Relaxed structures: W4Cr5

Films of W4Cr5 were cut with (100) or (110) faces. Each has the bulk's composition, and bare surfaces. The in-plane lattice was held at the bulk's, and all atoms relaxed.

W4Cr5 (I4/mmm), relaxed in r2SCAN+rVV10:
{"group": "I4/mmm", "cell": {"a": 8.967, "c": 3.008}, "sites": [["Cr", "2a", 0, 0, 0], ["Cr", "8h", 0.1636, 0.1636, 0.5], ["W", "8i", 0, 0.3232, 0]]}

The (100) surface of W4Cr5 (I4/mmm), 8.9 Å film, relaxed in r2SCAN:
18
Lattice="8.9881 0 0 0 3.0159 0 0 0 20.6349" pbc="T T F"
W 0 0 6.559
Cr 3.421 0 6.783
Cr 5.567 0 6.783
W 1.591 1.508 7.971
W 7.397 1.508 7.971
Cr 4.494 1.508 8.229
W 0 0 9.587
Cr 2.998 0 9.606
Cr 5.99 0 9.606
Cr 1.496 1.508 11.029
W 4.494 1.508 11.048
Cr 7.492 1.508 11.029
Cr 0 0 12.406
W 2.903 0 12.664
W 6.085 0 12.664
Cr 1.073 1.508 13.852
Cr 7.915 1.508 13.852
W 4.494 1.508 14.076

The (100) surface of W4Cr5 (I4/mmm), 8.9 Å film, relaxed in PBEsol:
18
Lattice="8.9428 0 0 0 3.0018 0 0 0 20.6349" pbc="T T F"
W 0 0 6.562
Cr 3.385 0 6.812
Cr 5.558 0 6.812
W 1.594 1.501 7.985
W 7.349 1.501 7.985
Cr 4.471 1.501 8.256
W 0 0 9.574
Cr 2.983 0 9.607
Cr 5.959 0 9.607
Cr 1.488 1.501 11.028
Cr 7.455 1.501 11.028
W 4.471 1.501 11.061
Cr 0 0 12.379
W 2.877 0 12.65
W 6.066 0 12.65
Cr 1.087 1.501 13.823
Cr 7.856 1.501 13.823
W 4.471 1.501 14.073

The (100) surface of W4Cr5 (I4/mmm), 8.9 Å film, relaxed in r2SCAN+rVV10:
18
Lattice="8.9683 0 0 0 3.0082 0 0 0 20.6349" pbc="T T F"
W 0 0 6.56
Cr 3.409 0 6.786
Cr 5.56 0 6.786
W 1.589 1.504 7.977
W 7.379 1.504 7.977
Cr 4.484 1.504 8.233
W 0 0 9.587
Cr 2.992 0 9.607
Cr 5.977 0 9.607
Cr 1.493 1.504 11.028
W 4.484 1.504 11.048
Cr 7.476 1.504 11.028
Cr 0 0 12.402
W 2.895 0 12.658
W 6.073 0 12.658
Cr 1.075 1.504 13.849
Cr 7.893 1.504 13.849
W 4.484 1.504 14.075

The (110) surface of W4Cr5 (I4/mmm), 12.6 Å film, relaxed in r2SCAN:
18
Lattice="3.0159 0 0 -1.508 6.3556 0 0 0 23.4562" pbc="T T F"
W 1.508 2.064 6.512
W 0 4.292 6.512
Cr 0 0 6.718
Cr 0 2.114 8.53
Cr 1.508 4.242 8.53
Cr 1.508 0 8.555
Cr 0 0 10.64
W 1.508 2.057 10.605
W 0 4.299 10.605
Cr 1.508 0 12.816
W 0 2.057 12.851
W 1.508 4.299 12.851
Cr 0 0 14.901
Cr 1.508 2.114 14.926
Cr 0 4.242 14.926
Cr 1.508 0 16.738
W 0 2.064 16.944
W 1.508 4.292 16.944

The (110) surface of W4Cr5 (I4/mmm), 12.6 Å film, relaxed in PBEsol:
18
Lattice="3.0018 0 0 -1.5009 6.3235 0 0 0 23.4562" pbc="T T F"
W 1.501 2.055 6.539
W 0 4.269 6.539
Cr 0 0 6.757
Cr 0 2.105 8.547
Cr 1.501 4.219 8.547
Cr 1.501 0 8.572
Cr 0 0 10.64
W 1.501 2.046 10.611
W 0 4.277 10.611
Cr 1.501 0 12.816
W 0 2.046 12.845
W 1.501 4.277 12.845
Cr 0 0 14.884
Cr 1.501 2.105 14.91
Cr 0 4.219 14.91
Cr 1.501 0 16.7
W 0 2.055 16.917
W 1.501 4.269 16.917

The (110) surface of W4Cr5 (I4/mmm), 12.6 Å film, relaxed in r2SCAN+rVV10:
18
Lattice="3.0082 0 0 -1.5041 6.3415 0 0 0 23.4562" pbc="T T F"
W 1.504 2.058 6.52
W 0 4.284 6.52
Cr 0 0 6.727
Cr 0 2.109 8.538
Cr 1.504 4.232 8.538
Cr 1.504 0 8.564
Cr 0 0 10.642
W 1.504 2.052 10.608
W 0 4.289 10.608
Cr 1.504 0 12.814
W 0 2.052 12.849
W 1.504 4.289 12.849
Cr 0 0 14.892
Cr 1.504 2.109 14.919
Cr 0 4.232 14.919
Cr 1.504 0 16.729
W 0 2.058 16.936
W 1.504 4.284 16.936
